Relaxed structures: Pt2PdNiSi4

In Pt2PdNiSi4, every Pd atom was replaced by Co, Ru, Ag or Ir. Each began in the structure of Pt2PdNiSi4, and the atoms and the lattice relaxed within its symmetry.

Pt2PdNiSi4 (Pm), relaxed in PBE (VASP):
{"group": "Pm", "cell": {"a": 5.53, "b": 3.524, "c": 5.967, "beta": 90.29}, "sites": [["Ni", "1a", 0.5028, 0, 0.3046], ["Pd", "1b", 0.0007, 0.5, 0.8075], ["Pt", "1a", 0.0028, 0, 0.196], ["Pt", "1b", 0.4985, 0.5, 0.6841], ["Si", "1a", 0.1898, 0, 0.5729], ["Si", "1a", 0.6654, 0, 0.9326], ["Si", "1b", 0.3309, 0.5, 0.0921], ["Si", "1b", 0.809, 0.5, 0.4101]]}

Pt2CoNiSi4 (Pm), relaxed in PBE (VASP):
{"group": "Pm", "cell": {"a": 5.356, "b": 3.479, "c": 5.886, "beta": 90.14}, "sites": [["Co", "1b", 0.9962, 0.5, 0.1959], ["Ni", "1a", 0.5014, 0, 0.6974], ["Pt", "1a", 0.0061, 0, 0.8095], ["Pt", "1b", 0.4915, 0.5, 0.3121], ["Si", "1a", 0.1655, 0, 0.4095], ["Si", "1a", 0.6891, 0, 0.0848], ["Si", "1b", 0.323, 0.5, 0.919], ["Si", "1b", 0.8272, 0.5, 0.5717]]}

Pt2RuNiSi4 (Pm), spin-polarized, relaxed in PBE (VASP):
{"group": "Pm", "cell": {"a": 5.52, "b": 3.351, "c": 6.149, "beta": 90.01}, "sites": [["Ni", "1a", 0.4998, 0, 0.2948], ["Pt", "1a", 0.0012, 0, 0.2028], ["Pt", "1b", 0.4944, 0.5, 0.6855], ["Ru", "1b", 0.9969, 0.5, 0.8072], ["Si", "1a", 0.1787, 0, 0.5695], ["Si", "1a", 0.6825, 0, 0.932], ["Si", "1b", 0.3242, 0.5, 0.074], ["Si", "1b", 0.8223, 0.5, 0.4342]]}

Pt2IrNiSi4 (Pm), relaxed in PBE (VASP):
{"group": "Pm", "cell": {"a": 5.449, "b": 3.527, "c": 5.996, "beta": 90.11}, "sites": [["Ir", "1b", 0.9995, 0.5, 0.1934], ["Ni", "1a", 0.4995, 0, 0.7019], ["Pt", "1a", 0.0019, 0, 0.7992], ["Pt", "1b", 0.4964, 0.5, 0.3157], ["Si", "1a", 0.1765, 0, 0.421], ["Si", "1a", 0.6799, 0, 0.0753], ["Si", "1b", 0.3261, 0.5, 0.9141], ["Si", "1b", 0.8202, 0.5, 0.5794]]}

Pt2CoNiSi4 (Pm), held on the lattice of Pt2PdNiSi4, relaxed in PBE (VASP):
{"group": "Pm", "cell": {"a": 5.529, "b": 3.524, "c": 5.967, "beta": 90.29}, "sites": [["Co", "1b", 0.0014, 0.5, 0.8021], ["Ni", "1a", 0.4957, 0, 0.2995], ["Pt", "1a", 0.0017, 0, 0.1927], ["Pt", "1b", 0.4969, 0.5, 0.6891], ["Si", "1a", 0.1702, 0, 0.5899], ["Si", "1a", 0.6893, 0, 0.9168], ["Si", "1b", 0.3172, 0.5, 0.0792], ["Si", "1b", 0.8277, 0.5, 0.4307]]}
